Relaxed structures: NbWMo2S8

One point defect at a time was put into NbWMo2S8: Mo vacancy (site 1 of 2); H interstitial; Li interstitial. The perfect cell has 24 atoms. Its lattice was held, and the atoms relaxed.

NbWMo2S8 (Pmm2), relaxed in r2SCAN+D3(BJ) (VASP):
{"group": "Pmm2", "cell": {"a": 3.214, "b": 12.19, "c": 5.571}, "sites": [["Mo", "1a", 0, 0, 0.668], ["Mo", "1d", 0.5, 0.5, 0.836], ["Nb", "1b", 0, 0.5, 0.3292], ["S", "2g", 0, 0.1262, 0.3328], ["S", "2g", 0, 0.3736, 0.6711], ["S", "2h", 0.5, 0.1264, 0.8343], ["S", "2h", 0.5, 0.371, 0.1624], ["W", "1c", 0.5, 0, 0.1656]]}

A neutral Mo vacancy (site 1 of 2) in NbWMo2S8 (Pmm2), 24-atom cell, relaxed in r2SCAN+D3(BJ) (VASP):
{"group": "Amm2", "cell": {"a": 12.19, "b": 6.427, "c": 11.142}, "sites": [["Mo", "2a", 0, 0, 0.6567], ["Mo", "4e", 0.5, 0.2499, 0.5838], ["Nb", "2b", 0.5, 0, 0.3368], ["Nb", "2b", 0.5, 0, 0.8375], ["S", "4c", 0.1228, 0, 0.8314], ["S", "4c", 0.1267, 0, 0.3361], ["S", "4c", 0.3735, 0, 0.1662], ["S", "4c", 0.3737, 0, 0.6661], ["S", "8f", 0.127, 0.2436, 0.5785], ["S", "8f", 0.371, 0.2498, 0.9206], ["W", "4d", 0, 0.2389, 0.4196]]}

A neutral Mo vacancy (site 1 of 2) in NbWMo2S8 (Pmm2), 24-atom cell, relaxed in rev-vdW-DF2 (VASP):
{"group": "Amm2", "cell": {"a": 12.182, "b": 6.42, "c": 11.13}, "sites": [["Mo", "2a", 0, 0, 0.6583], ["Mo", "4e", 0.5, 0.25, 0.0841], ["Nb", "2b", 0.5, 0, 0.3365], ["Nb", "2b", 0.5, 0, 0.8371], ["S", "4c", 0.1249, 0, 0.8311], ["S", "4c", 0.1273, 0, 0.335], ["S", "4c", 0.372, 0, 0.1663], ["S", "4c", 0.3721, 0, 0.6663], ["S", "8f", 0.1279, 0.2447, 0.579], ["S", "8f", 0.3696, 0.2497, 0.9208], ["W", "4d", 0, 0.2417, 0.4185]]}

A neutral H interstitial in NbWMo2S8 (Pmm2), 24-atom cell, relaxed in r2SCAN+D3(BJ) (VASP):
{"group": "Amm2", "cell": {"a": 12.19, "b": 6.427, "c": 11.142}, "sites": [["H", "2b", 0.5, 0, 0.009], ["Mo", "2b", 0.5, 0, 0.3454], ["Mo", "2b", 0.5, 0, 0.8466], ["Mo", "4d", 0, 0.25, 0.4298], ["Nb", "4e", 0.5, 0.2486, 0.5982], ["S", "4c", 0.1264, 0, 0.3466], ["S", "4c", 0.1264, 0, 0.8467], ["S", "4c", 0.3699, 0, 0.1837], ["S", "4c", 0.3702, 0, 0.6832], ["S", "8f", 0.1262, 0.2499, 0.0973], ["S", "8f", 0.3716, 0.2455, 0.4266], ["W", "2a", 0, 0, 0.181], ["W", "2a", 0, 0, 0.681]]}

A neutral H interstitial in NbWMo2S8 (Pmm2), 24-atom cell, relaxed in rev-vdW-DF2 (VASP):
{"group": "Amm2", "cell": {"a": 12.182, "b": 6.42, "c": 11.13}, "sites": [["H", "2b", 0.5, 0, 0.0093], ["Mo", "2b", 0.5, 0, 0.3453], ["Mo", "2b", 0.5, 0, 0.8463], ["Mo", "4d", 0, 0.2499, 0.4299], ["Nb", "4e", 0.5, 0.2482, 0.5982], ["S", "4c", 0.1277, 0, 0.847], ["S", "4c", 0.1277, 0, 0.3468], ["S", "4c", 0.3686, 0, 0.1835], ["S", "4c", 0.3687, 0, 0.6831], ["S", "8f", 0.1276, 0.2499, 0.0972], ["S", "8f", 0.3703, 0.2457, 0.4265], ["W", "2a", 0, 0, 0.181], ["W", "2a", 0, 0, 0.681]]}

A neutral Li interstitial in NbWMo2S8 (Pmm2), 24-atom cell, relaxed in r2SCAN+D3(BJ) (VASP) (doubtful: the cells may differ in a second way, such as a distortion that only some of them made, so their differences needn't come from the stated change):
25
Lattice="-6.4271 0 0 3.2135 0 5.5712 0 12.1899 0" pbc="T T T"
Mo -4.743 6.051 0.07
Mo -1.555 6.051 0.07
W -4.765 11.982 0.079
W -1.533 11.982 0.079
S -3.149 4.492 0.976
S 0.064 4.508 0.963
S -3.149 7.597 0.975
S 0.064 7.59 0.975
S -4.744 1.331 1.924
S -1.555 1.331 1.924
S -4.756 10.443 1.93
S -1.543 10.443 1.93
Li 0.064 3.023 2.857
Nb -3.149 6.056 2.852
Nb 0.064 6.065 2.864
Mo -3.149 11.986 2.868
Mo 0.064 11.981 2.858
S -1.559 4.48 3.817
S 1.687 4.48 3.817
S -1.544 7.615 3.811
S 1.672 7.615 3.811
S -3.149 1.344 4.725
S 0.064 1.327 4.738
S -3.149 10.438 4.723
S 0.064 10.445 4.724

A neutral Li interstitial in NbWMo2S8 (Pmm2), 24-atom cell, relaxed in rev-vdW-DF2 (VASP) (doubtful: the cells may differ in a second way, such as a distortion that only some of them made, so their differences needn't come from the stated change):
25
Lattice="-6.4202 0 0 3.2101 0 5.5649 0 12.1817 0" pbc="T T T"
Mo -4.738 6.064 0.071
Mo -1.554 6.064 0.071
W -4.761 11.958 0.077
W -1.531 11.958 0.077
S -3.146 4.486 0.975
S 0.064 4.506 0.957
S -3.146 7.625 0.974
S 0.064 7.616 0.976
S -4.737 1.33 1.921
S -1.555 1.33 1.921
S -4.751 10.405 1.929
S -1.54 10.405 1.929
Nb -3.146 6.068 2.848
Li 0.064 3.024 2.861
Nb 0.064 6.073 2.861
Mo -3.146 11.962 2.865
Mo 0.064 11.957 2.855
S -1.561 4.478 3.816
S 1.69 4.478 3.816
S -1.541 7.64 3.806
S 1.67 7.64 3.806
S -3.146 1.347 4.717
S 0.064 1.327 4.733
S -3.146 10.397 4.715
S 0.064 10.406 4.716
